Relaxed structures: PdTaNbS6

Sheets with different numbers of layers were taken from layered PdTaNbS6, stacked as in the bulk. Each sheet stands free in vacuum, and its atoms and in-plane lattice relaxed.

PdTaNbS6 (Cm), relaxed in LDA (SIESTA):
{"group": "Cm", "cell": {"a": 11.451, "b": 3.203, "c": 9.72, "beta": 114.72}, "sites": [["Nb", "2a", 0.1836, 0.5, 0.29], ["Pd", "2a", 0.0004, 0, 0.0007], ["S", "2a", 0.0065, 0, 0.243], ["S", "2a", 0.1565, 0.5, 0.5407], ["S", "2a", 0.2231, 0, 0.1228], ["S", "2a", 0.2773, 0.5, 0.876], ["S", "2a", 0.344, 0, 0.4607], ["S", "2a", 0.4923, 0.5, 0.757], ["Ta", "2a", 0.3162, 0, 0.7092]]}

A sheet of PdTaNbS6 (Cm), 1 layer, relaxed in LDA (SIESTA):
9
Lattice="9.0775 -0.0035 0 -0.5628 3.1501 0 0 0 16.6249" pbc="T T F"
S 1.402 0.25 6.475
S 4.293 0.767 7.043
S 6.605 2.805 7.037
Nb 2.339 2.043 7.868
Pd 0.006 0.001 8.316
Ta 6.17 1.102 8.761
S 1.906 0.341 9.607
S 4.234 2.382 9.59
S 7.103 2.894 10.146

A sheet of PdTaNbS6 (Cm), 2 layers, relaxed in LDA (SIESTA):
18
Lattice="9.1 -0.0002 0 -0.563 3.1514 0 0 0 22.3123" pbc="T T F"
S 1.393 0.249 6.517
S 4.291 0.767 7.069
S 6.623 2.809 7.065
Nb 2.341 2.044 7.898
Pd 8.534 3.151 8.357
Ta 6.17 1.102 8.78
S 1.905 0.34 9.636
S 4.237 2.383 9.624
S 7.098 2.894 10.168
S 0.12 1.648 12.141
S 5.882 1.051 12.694
S 3.001 2.162 12.697
Nb 1.614 0.288 13.538
Pd 7.804 1.394 13.962
Ta 4.881 2.498 14.416
S 3.511 0.627 15.252
S 0.6 1.733 15.267
S 6.387 1.141 15.79
